Relaxed structures: SO2

Hydrostatic pressure was applied to SO2. The atoms and the lattice relaxed at each pressure.

SO2 (P212121), relaxed in r2SCAN+D3(BJ) (our DFT code) (doubtful):
{"group": "P2_12_12_1", "cell": {"a": 4.231, "b": 5.695, "c": 8.568}, "sites": [["O", "4a", 0.1654, 0.5596, 0.0369], ["O", "4a", 0.1957, 0.1132, 0.2417], ["S", "4a", 0.1232, 0.9929, 0.3858]]}

SO2 (P212121), relaxed in rVV10 (our DFT code):
{"group": "P2_12_12_1", "cell": {"a": 4.172, "b": 5.762, "c": 8.509}, "sites": [["O", "4a", 0.1729, 0.5544, 0.0323], ["O", "4a", 0.1902, 0.1168, 0.2391], ["S", "4a", 0.1217, 0.9907, 0.3852]]}

SO2 (P212121), relaxed in LDA (VASP):
{"group": "P2_12_12_1", "cell": {"a": 4.07, "b": 5.306, "c": 8.075}, "sites": [["O", "4a", 0.171, 0.1285, 0.2318], ["O", "4a", 0.1987, 0.5637, 0.033], ["S", "4a", 0.1044, 0.9946, 0.3859]]}

SO2 (P212121), relaxed in r2SCAN+D3(BJ)-ATM (our DFT code):
{"group": "P2_12_12_1", "cell": {"a": 4.246, "b": 5.713, "c": 8.586}, "sites": [["O", "4a", 0.165, 0.5597, 0.037], ["O", "4a", 0.1949, 0.1132, 0.242], ["S", "4a", 0.1228, 0.9935, 0.3859]]}

SO2 (P212121), relaxed in SCAN+rVV10 (VASP):
{"group": "P2_12_12_1", "cell": {"a": 4.159, "b": 5.566, "c": 8.376}, "sites": [["O", "4a", 0.1748, 0.5618, 0.0363], ["O", "4a", 0.1915, 0.116, 0.2392], ["S", "4a", 0.1187, 0.9945, 0.3863]]}

SO2 (P212121), relaxed in HSE06+D3(BJ) (our DFT code):
{"group": "P2_12_12_1", "cell": {"a": 4.285, "b": 5.826, "c": 8.705}, "sites": [["O", "4a", 0.1584, 0.555, 0.0356], ["O", "4a", 0.185, 0.1145, 0.2444], ["S", "4a", 0.1234, 0.9963, 0.3856]]}

SO2 (P212121), relaxed in vdW-DF-C09 (SIESTA):
{"group": "P2_12_12_1", "cell": {"a": 3.988, "b": 5.439, "c": 8.368}, "sites": [["O", "4a", 0.1879, 0.5563, 0.0356], ["O", "4a", 0.2023, 0.1121, 0.23], ["S", "4a", 0.1215, 0.9771, 0.3808]]}

SO2 (P212121), at 2 GPa, relaxed in r2SCAN+D3(BJ) (our DFT code) (doubtful):
{"group": "P2_12_12_1", "cell": {"a": 4.0, "b": 5.436, "c": 8.267}, "sites": [["O", "4a", 0.173, 0.5601, 0.0354], ["O", "4a", 0.2091, 0.1107, 0.2359], ["S", "4a", 0.1285, 0.9826, 0.3844]]}

SO2 (P212121), at 2 GPa, relaxed in rVV10 (our DFT code):
{"group": "P2_12_12_1", "cell": {"a": 3.967, "b": 5.512, "c": 8.275}, "sites": [["O", "4a", 0.1763, 0.5553, 0.0306], ["O", "4a", 0.2046, 0.1155, 0.2346], ["S", "4a", 0.1297, 0.9817, 0.3841]]}

SO2 (P212121), at 2 GPa, relaxed in r2SCAN+D3(BJ)-ATM (our DFT code):
{"group": "P2_12_12_1", "cell": {"a": 4.01, "b": 5.448, "c": 8.277}, "sites": [["O", "4a", 0.1729, 0.56, 0.0354], ["O", "4a", 0.2087, 0.1106, 0.2362], ["S", "4a", 0.1283, 0.983, 0.3845]]}

SO2 (P212121), at 2 GPa, relaxed in SCAN+rVV10 (VASP):
{"group": "P2_12_12_1", "cell": {"a": 3.953, "b": 5.338, "c": 8.154}, "sites": [["O", "4a", 0.178, 0.5599, 0.035], ["O", "4a", 0.2056, 0.1127, 0.2346], ["S", "4a", 0.1256, 0.9818, 0.3843]]}

SO2 (P212121), at 2 GPa, relaxed in HSE06+D3(BJ) (our DFT code):
{"group": "P2_12_12_1", "cell": {"a": 4.029, "b": 5.493, "c": 8.332}, "sites": [["O", "4a", 0.1675, 0.5563, 0.0337], ["O", "4a", 0.1999, 0.1123, 0.2378], ["S", "4a", 0.13, 0.9863, 0.3849]]}

SO2 (P212121), at 2 GPa, relaxed in vdW-DF-C09 (SIESTA):
{"group": "P2_12_12_1", "cell": {"a": 3.841, "b": 5.238, "c": 8.215}, "sites": [["O", "4a", 0.1924, 0.5595, 0.035], ["O", "4a", 0.209, 0.1123, 0.2259], ["S", "4a", 0.1241, 0.9702, 0.3793]]}

SO2 (P212121), at 4 GPa, relaxed in r2SCAN+D3(BJ) (our DFT code):
{"group": "P2_12_12_1", "cell": {"a": 3.883, "b": 5.288, "c": 8.106}, "sites": [["O", "4a", 0.179, 0.5613, 0.0347], ["O", "4a", 0.2142, 0.1103, 0.2325], ["S", "4a", 0.1296, 0.9775, 0.3835]]}

SO2 (P212121), at 4 GPa, relaxed in rVV10 (our DFT code):
{"group": "P2_12_12_1", "cell": {"a": 3.855, "b": 5.368, "c": 8.141}, "sites": [["O", "4a", 0.1797, 0.5568, 0.03], ["O", "4a", 0.2113, 0.1154, 0.2317], ["S", "4a", 0.1327, 0.9769, 0.3832]]}

SO2 (P212121), at 4 GPa, relaxed in r2SCAN+D3(BJ)-ATM (our DFT code):
{"group": "P2_12_12_1", "cell": {"a": 3.89, "b": 5.298, "c": 8.116}, "sites": [["O", "4a", 0.1786, 0.5612, 0.0347], ["O", "4a", 0.2139, 0.1103, 0.2328], ["S", "4a", 0.1295, 0.9778, 0.3836]]}

SO2 (P212121), at 4 GPa, relaxed in SCAN+rVV10 (VASP):
{"group": "P2_12_12_1", "cell": {"a": 3.849, "b": 5.212, "c": 8.014}, "sites": [["O", "4a", 0.1818, 0.562, 0.034], ["O", "4a", 0.2098, 0.1147, 0.2316], ["S", "4a", 0.1278, 0.979, 0.3835]]}

SO2 (P212121), at 4 GPa, relaxed in HSE06+D3(BJ) (our DFT code):
{"group": "P2_12_12_1", "cell": {"a": 3.903, "b": 5.319, "c": 8.144}, "sites": [["O", "4a", 0.1746, 0.5582, 0.0333], ["O", "4a", 0.2059, 0.1119, 0.2341], ["S", "4a", 0.131, 0.9812, 0.3843]]}

SO2 (P212121), at 4 GPa, relaxed in vdW-DF-C09 (SIESTA):
{"group": "P2_12_12_1", "cell": {"a": 3.754, "b": 5.106, "c": 8.102}, "sites": [["O", "4a", 0.1971, 0.5616, 0.0346], ["O", "4a", 0.2115, 0.1128, 0.2232], ["S", "4a", 0.1244, 0.9657, 0.3787]]}

SO2 (P212121), at 8 GPa, relaxed in r2SCAN+D3(BJ) (our DFT code):
{"group": "P2_12_12_1", "cell": {"a": 3.739, "b": 5.093, "c": 7.911}, "sites": [["O", "4a", 0.1877, 0.5635, 0.0341], ["O", "4a", 0.2185, 0.1106, 0.228], ["S", "4a", 0.1295, 0.9707, 0.3823]]}

SO2 (P212121), at 8 GPa, relaxed in rVV10 (our DFT code):
{"group": "P2_12_12_1", "cell": {"a": 3.719, "b": 5.178, "c": 7.965}, "sites": [["O", "4a", 0.1864, 0.5596, 0.0296], ["O", "4a", 0.2179, 0.1153, 0.2276], ["S", "4a", 0.1344, 0.9704, 0.3822]]}

SO2 (P212121), at 8 GPa, relaxed in LDA (VASP):
{"group": "P2_12_12_1", "cell": {"a": 3.661, "b": 4.851, "c": 7.728}, "sites": [["O", "4a", 0.1976, 0.1243, 0.2229], ["O", "4a", 0.2074, 0.5643, 0.0319], ["S", "4a", 0.1186, 0.9686, 0.3823]]}

SO2 (P212121), at 8 GPa, relaxed in r2SCAN+D3(BJ)-ATM (our DFT code):
{"group": "P2_12_12_1", "cell": {"a": 3.744, "b": 5.101, "c": 7.92}, "sites": [["O", "4a", 0.1873, 0.5634, 0.0341], ["O", "4a", 0.2182, 0.1107, 0.2282], ["S", "4a", 0.1295, 0.9709, 0.3823]]}

SO2 (P212121), at 8 GPa, relaxed in SCAN+rVV10 (VASP):
{"group": "P2_12_12_1", "cell": {"a": 3.716, "b": 5.034, "c": 7.831}, "sites": [["O", "4a", 0.1911, 0.5635, 0.0332], ["O", "4a", 0.2115, 0.1168, 0.2273], ["S", "4a", 0.1261, 0.9724, 0.382]]}

SO2 (P212121), at 8 GPa, relaxed in HSE06+D3(BJ) (our DFT code):
{"group": "P2_12_12_1", "cell": {"a": 3.751, "b": 5.103, "c": 7.923}, "sites": [["O", "4a", 0.1843, 0.561, 0.0328], ["O", "4a", 0.2112, 0.1123, 0.2293], ["S", "4a", 0.1312, 0.9745, 0.3833]]}

SO2 (P212121), at 8 GPa, relaxed in vdW-DF-C09 (SIESTA):
{"group": "P2_12_12_1", "cell": {"a": 3.644, "b": 4.924, "c": 7.936}, "sites": [["O", "4a", 0.2055, 0.5647, 0.0342], ["O", "4a", 0.2143, 0.1141, 0.22], ["S", "4a", 0.1234, 0.9591, 0.3786]]}
